Relaxed structures: Mo3Te4

A uniaxial stress strained Mo3Te4 along [0001]. Positive strain is tensile. The atoms and the rest of the lattice relaxed, so that the only stress is the imposed one.

Mo3Te4 (R-3), relaxed in r2SCAN+D3(BJ)-ATM:
{"group": "R-3", "cell": {"a": 10.292, "c": 11.771}, "sites": [["Mo", "18f", 0.0155, 0.1568, 0.4036], ["Te", "6c", 0, 0, 0.2112], ["Te", "18f", 0.0057, 0.3718, 0.2541]]}

Mo3Te4 (R-3), -2% uniaxial strain along [0001], relaxed in r2SCAN:
{"group": "R-3", "cell": {"a": 10.452, "c": 11.672}, "sites": [["Mo", "18f", 0.0143, 0.1542, 0.4031], ["Te", "6c", 0, 0, 0.2086], ["Te", "18f", 0.0112, 0.3748, 0.2559]]}

Mo3Te4 (R-3), -2% uniaxial strain along [0001], relaxed in PBEsol:
{"group": "R-3", "cell": {"a": 10.172, "c": 11.528}, "sites": [["Mo", "18f", 0.0176, 0.1595, 0.4011], ["Te", "6c", 0, 0, 0.2056], ["Te", "18f", 0.0022, 0.3725, 0.2535]]}

Mo3Te4 (R-3), -2% uniaxial strain along [0001], relaxed in r2SCAN+D3(BJ)-ATM:
{"group": "R-3", "cell": {"a": 10.367, "c": 11.534}, "sites": [["Mo", "18f", 0.0161, 0.156, 0.4019], ["Te", "6c", 0, 0, 0.205], ["Te", "18f", 0.0077, 0.375, 0.2561]]}

Mo3Te4 (R-3), -2% uniaxial strain along [0001], relaxed in HSE06:
{"group": "R-3", "cell": {"a": 10.311, "c": 11.668}, "sites": [["Mo", "18f", 0.0148, 0.1553, 0.4039], ["Te", "6c", 0, 0, 0.2106], ["Te", "18f", 0.0084, 0.3734, 0.2544]]}

Mo3Te4 (R-3), -2% uniaxial strain along [0001], relaxed in HISS:
{"group": "R-3", "cell": {"a": 10.287, "c": 11.688}, "sites": [["Mo", "18f", 0.0139, 0.1542, 0.4046], ["Te", "6c", 0, 0, 0.2119], ["Te", "18f", 0.009, 0.3727, 0.2541]]}

Mo3Te4 (R-3), -1% uniaxial strain along [0001], relaxed in r2SCAN:
{"group": "R-3", "cell": {"a": 10.415, "c": 11.791}, "sites": [["Mo", "18f", 0.0139, 0.1546, 0.404], ["Te", "6c", 0, 0, 0.2117], ["Te", "18f", 0.0103, 0.3732, 0.2549]]}

Mo3Te4 (R-3), -1% uniaxial strain along [0001], relaxed in PBEsol:
{"group": "R-3", "cell": {"a": 10.132, "c": 11.645}, "sites": [["Mo", "18f", 0.0171, 0.1599, 0.4019], ["Te", "6c", 0, 0, 0.2086], ["Te", "18f", 0.0012, 0.3706, 0.2524]]}

Mo3Te4 (R-3), -1% uniaxial strain along [0001], relaxed in r2SCAN+D3(BJ)-ATM:
{"group": "R-3", "cell": {"a": 10.328, "c": 11.652}, "sites": [["Mo", "18f", 0.0158, 0.1564, 0.4028], ["Te", "6c", 0, 0, 0.2081], ["Te", "18f", 0.0067, 0.3734, 0.255]]}

Mo3Te4 (R-3), -1% uniaxial strain along [0001], relaxed in HSE06:
{"group": "R-3", "cell": {"a": 10.277, "c": 11.787}, "sites": [["Mo", "18f", 0.0143, 0.1555, 0.4048], ["Te", "6c", 0, 0, 0.2137], ["Te", "18f", 0.0076, 0.3717, 0.2535]]}

Mo3Te4 (R-3), -1% uniaxial strain along [0001], relaxed in HISS:
{"group": "R-3", "cell": {"a": 10.251, "c": 11.807}, "sites": [["Mo", "18f", 0.0133, 0.1545, 0.4055], ["Te", "6c", 0, 0, 0.215], ["Te", "18f", 0.0083, 0.3709, 0.2531]]}

Mo3Te4 (R-3), +1% uniaxial strain along [0001], relaxed in r2SCAN:
{"group": "R-3", "cell": {"a": 10.346, "c": 12.029}, "sites": [["Mo", "18f", 0.013, 0.1553, 0.4058], ["Te", "6c", 0, 0, 0.2176], ["Te", "18f", 0.0087, 0.3701, 0.2532]]}

Mo3Te4 (R-3), +1% uniaxial strain along [0001], relaxed in PBEsol:
{"group": "R-3", "cell": {"a": 10.063, "c": 11.881}, "sites": [["Mo", "18f", 0.016, 0.1605, 0.4037], ["Te", "6c", 0, 0, 0.2146], ["Te", "18f", 0.0004, 0.6328, 0.7493]]}

Mo3Te4 (R-3), +1% uniaxial strain along [0001], relaxed in r2SCAN+D3(BJ)-ATM:
{"group": "R-3", "cell": {"a": 10.256, "c": 11.887}, "sites": [["Mo", "18f", 0.0151, 0.1572, 0.4045], ["Te", "6c", 0, 0, 0.2141], ["Te", "18f", 0.0048, 0.3701, 0.2532]]}

Mo3Te4 (R-3), +1% uniaxial strain along [0001], relaxed in HSE06:
{"group": "R-3", "cell": {"a": 10.208, "c": 12.025}, "sites": [["Mo", "18f", 0.0127, 0.1559, 0.4066], ["Te", "6c", 0, 0, 0.2196], ["Te", "18f", 0.0063, 0.368, 0.2516]]}

Mo3Te4 (R-3), +1% uniaxial strain along [0001], relaxed in HISS:
{"group": "R-3", "cell": {"a": 10.181, "c": 12.045}, "sites": [["Mo", "18f", 0.0118, 0.1549, 0.4073], ["Te", "6c", 0, 0, 0.2209], ["Te", "18f", 0.0069, 0.3671, 0.2512]]}

Mo3Te4 (R-3), +2% uniaxial strain along [0001], relaxed in r2SCAN:
{"group": "R-3", "cell": {"a": 10.311, "c": 12.148}, "sites": [["Mo", "18f", 0.0124, 0.1555, 0.4067], ["Te", "6c", 0, 0, 0.2206], ["Te", "18f", 0.0079, 0.3683, 0.2524]]}

Mo3Te4 (R-3), +2% uniaxial strain along [0001], relaxed in PBEsol:
{"group": "R-3", "cell": {"a": 10.032, "c": 11.998}, "sites": [["Mo", "18f", 0.0155, 0.1607, 0.4047], ["Te", "6c", 0, 0, 0.2176], ["Te", "18f", 0.0011, 0.6344, 0.7499]]}

Mo3Te4 (R-3), +2% uniaxial strain along [0001], relaxed in r2SCAN+D3(BJ)-ATM:
{"group": "R-3", "cell": {"a": 10.205, "c": 12.005}, "sites": [["Mo", "18f", 0.0136, 0.1573, 0.405], ["Te", "6c", 0, 0, 0.2165], ["Te", "18f", 0.0038, 0.3673, 0.2513]]}

Mo3Te4 (R-3), +2% uniaxial strain along [0001], relaxed in HSE06:
{"group": "R-3", "cell": {"a": 10.172, "c": 12.144}, "sites": [["Mo", "18f", 0.012, 0.1561, 0.4073], ["Te", "6c", 0, 0, 0.2223], ["Te", "18f", 0.0056, 0.3659, 0.2506]]}

Mo3Te4 (R-3), +2% uniaxial strain along [0001], relaxed in HISS:
{"group": "R-3", "cell": {"a": 10.147, "c": 12.165}, "sites": [["Mo", "18f", 0.0112, 0.1551, 0.4081], ["Te", "6c", 0, 0, 0.2237], ["Te", "18f", 0.0062, 0.3653, 0.2505]]}

Mo3Te4 (R-3), +2% uniaxial strain along [0001], other dimensions held, relaxed in r2SCAN:
{"group": "R-3", "cell": {"a": 10.381, "c": 12.148}, "sites": [["Mo", "18f", 0.0118, 0.1544, 0.4068], ["Te", "6c", 0, 0, 0.2207], ["Te", "18f", 0.0105, 0.3693, 0.2528]]}

Mo3Te4 (R-3), +2% uniaxial strain along [0001], other dimensions held, relaxed in PBEsol:
{"group": "R-3", "cell": {"a": 10.097, "c": 11.998}, "sites": [["Mo", "18f", 0.0148, 0.1595, 0.4048], ["Te", "6c", 0, 0, 0.2176], ["Te", "18f", 0.0013, 0.3664, 0.2505]]}

Mo3Te4 (R-3), +2% uniaxial strain along [0001], other dimensions held, relaxed in r2SCAN+D3(BJ)-ATM:
{"group": "R-3", "cell": {"a": 10.29, "c": 12.005}, "sites": [["Mo", "18f", 0.0136, 0.1562, 0.4056], ["Te", "6c", 0, 0, 0.2171], ["Te", "18f", 0.0065, 0.3694, 0.2529]]}

Mo3Te4 (R-3), +2% uniaxial strain along [0001], other dimensions held, relaxed in HSE06:
{"group": "R-3", "cell": {"a": 10.243, "c": 12.144}, "sites": [["Mo", "18f", 0.0115, 0.155, 0.4075], ["Te", "6c", 0, 0, 0.2224], ["Te", "18f", 0.0081, 0.3672, 0.2512]]}

Mo3Te4 (R-3), +2% uniaxial strain along [0001], other dimensions held, relaxed in HISS:
{"group": "R-3", "cell": {"a": 10.217, "c": 12.165}, "sites": [["Mo", "18f", 0.0108, 0.154, 0.4083], ["Te", "6c", 0, 0, 0.2238], ["Te", "18f", 0.0087, 0.3665, 0.251]]}
